Crystal record: Tl2SnF2Cl4 (C2/m)

The starting structure is a calculated one, made by putting other elements into a structure from the Materials Project or the Crystallography Open Database and relaxing it with the learned potential PET-OMat.

Method
VASP relaxed the cell in r2SCAN+rVV10, with PBE PAW potentials (F, Cl, Sn_d, Tl_d), a 520 eV cutoff, Gaussian smearing of 0.02 eV. That geometry also served for the hybrid HSE06 (VASP) and TM (VASP). A copy was also relaxed with rev-vdW-DF2 (VASP).

Computing times, on virtual CPUs of a shared Intel Xeon server
Method | k-points | One run
r2SCAN+rVV10 (VASP) | 5×5×5 | 4.4 min on 8 CPUs
rev-vdW-DF2 (VASP) | 5×5×5 | 2.5 min on 16 CPUs
TM (VASP) | 5×5×5 | 4.7 min on 4 CPUs
RS-DDH (VASP) | 3×3×3 | 4.3 min on 16 CPUs
HSE06 (VASP) | 3×3×3 | 3.1 min on 16 CPUs
HSE06+BSE (VASP) | 4×4×5 | 14 min on 16 CPUs
One run is the wall time to compute the 9-atom cell from scratch, at fixed geometry with those k-points, plus any analysis of its bands, orbitals and charges, which differs between methods. One run of RS-DDH (VASP) leaves out the run for its permittivity. The time of a method with +BSE in its name includes its semilocal bands and screening, but not the run whose gap it borrows.

Spin-orbit coupling is left out of the properties listed below, though the crystal holds Tl. TM is Tao and Mo's meta-GGA, which comes from an expansion of the density matrix. TM typically makes a semiconductor's gap 1.0 eV too narrow.

Structure
The crystal is monoclinic, C2/m (No. 12), with a = 9.013 Å, b = 9.850 Å, c = 6.640 Å, β = 132.5°. Its sites are F 4i (0.240, 0, 0.411); Cl 4h (0, 0.252, 1/2), 4i (0.304, 0, 0.011); Sn 2d (0, 1/2, 1/2); Tl 4g (0, 0.212, 0). Sn has 4 Cl at 2.43 to 2.44 and 2 F at 2.00 Å.

Properties
Band gap (eV): r2SCAN+rVV10 gives 3.28, HSE06 gives 3.94, rev-vdW-DF2 gives 2.68, TM gives 2.98
Formation energy (eV/atom): r2SCAN+rVV10 gives −1.675, rev-vdW-DF2 gives −1.549
Volume per atom (Å³): r2SCAN+rVV10 gives 24.16, rev-vdW-DF2 gives 24.85
Harmonic-mean electron mass (m_e): r2SCAN+rVV10 gives 0.788, rev-vdW-DF2 gives 0.820
Harmonic-mean hole mass (m_e): r2SCAN+rVV10 gives 0.75, rev-vdW-DF2 gives 0.79

In r2SCAN+rVV10 the gap is indirect; the valence edge is mainly Cl p and Tl s; the conduction edge is mainly Sn s and Cl p. Excitons were added by the Bethe-Salpeter equation (HSE06+BSE, in VASP), on PBEsol bands moved rigidly to the gap of HSE06. In tests, such excitons' binding energies lay up to 35% above those of published calculations. The ions are held still. In a polar crystal their screening weakens the real binding, at times severalfold if it is well under 1 eV. The equation's k-mesh and limited bands can put its refractive index 5% off, or 10% near the absorption edge. HSE06's gap is often 1 to 3 eV too narrow in a wide-gap crystal, and about 1 eV in a thin film, which puts the excitons too low by as much, and an index up to 15% too high. In HSE06+BSE, the lowest direct exciton's binding energy is 0.94 eV and the mean refractive index at 589 nm is 2.13. The binding energy counts from the smallest direct gap, and that exciton is dark or weak.